Relaxed structures: WMoO6

Sheets with different numbers of (001) layers were taken from layered WMoO6, stacked as in the bulk. Indices refer to the conventional cell of the ordered crystal (Pm). Each sheet stands free in vacuum, and its atoms and in-plane lattice relaxed.

A sheet of WMoO6 (Pm), 1 layer, relaxed in rVV10:
8
Lattice="3.8555 0 0 0 3.7324 0 0 0 19.3906" pbc="T T F"
O 0.977 1.866 6.477
Mo 0.868 1.866 8.161
O 2.958 1.866 8.433
O 1.108 0 8.707
O 1.087 1.866 10.67
O 3.083 0 10.944
W 1.26 0 11.217
O 1.193 0 12.921

A sheet of WMoO6 (Pm), 2 layers, relaxed in rVV10:
16
Lattice="3.8666 0 0 0 3.7375 0 0 0 26.4793" pbc="T T F"
O 0.981 1.869 6.46
Mo 0.863 1.869 8.143
O 2.965 1.869 8.406
O 1.109 0 8.688
O 1.093 1.869 10.632
O 3.096 0 10.904
W 1.28 0 11.173
O 1.204 0 12.879
O 3.15 1.869 13.608
Mo 3.032 1.869 15.294
O 1.272 1.869 15.56
O 3.282 0 15.834
O 3.265 1.869 17.779
O 1.401 0 18.057
W 3.448 0 18.324
O 3.373 0 20.027
